Relaxed structures: Cu2ZnGeSe4

In Cu2ZnGeSe4, every Ge atom was replaced by Si or Sn. Each began in the structure of Cu2ZnGeSe4, and the atoms and the lattice relaxed within its symmetry.

Cu2ZnSiSe4 (I-42m), relaxed in PBEsol (VASP):
{"group": "I-42m", "cell": {"a": 5.504, "c": 10.993}, "sites": [["Cu", "4d", 0, 0.5, 0.25], ["Se", "8i", 0.2381, 0.2381, 0.3732], ["Si", "2b", 0, 0, 0.5], ["Zn", "2a", 0, 0, 0]]}

Cu2ZnSnSe4 (I-42m), relaxed in PBEsol (VASP):
{"group": "I-42m", "cell": {"a": 5.666, "c": 11.324}, "sites": [["Cu", "4d", 0, 0.5, 0.25], ["Se", "8i", 0.2396, 0.2396, 0.864], ["Sn", "2b", 0, 0, 0.5], ["Zn", "2a", 0, 0, 0]]}

Cu2ZnSnSe4 (I-42m), relaxed in LDA (GPAW):
{"group": "I-42m", "cell": {"a": 5.596, "c": 11.189}, "sites": [["Cu", "4d", 0, 0.5, 0.25], ["Se", "8i", 0.2386, 0.2386, 0.864], ["Sn", "2b", 0, 0, 0.5], ["Zn", "2a", 0, 0, 0]]}

Cu2ZnSiSe4 (I-42m), held on the lattice of Cu2ZnGeSe4, relaxed in PBEsol (VASP):
{"group": "I-42m", "cell": {"a": 5.562, "c": 11.099}, "sites": [["Cu", "4d", 0, 0.5, 0.25], ["Se", "8i", 0.2374, 0.2374, 0.3734], ["Si", "2b", 0, 0, 0.5], ["Zn", "2a", 0, 0, 0]]}

Cu2ZnSiSe4 (I-42m), held on the lattice of Cu2ZnGeSe4, relaxed in LDA (GPAW):
{"group": "I-42m", "cell": {"a": 5.496, "c": 10.976}, "sites": [["Cu", "4d", 0, 0.5, 0.25], ["Se", "8i", 0.2391, 0.2391, 0.3731], ["Si", "2b", 0, 0, 0.5], ["Zn", "2a", 0, 0, 0]]}
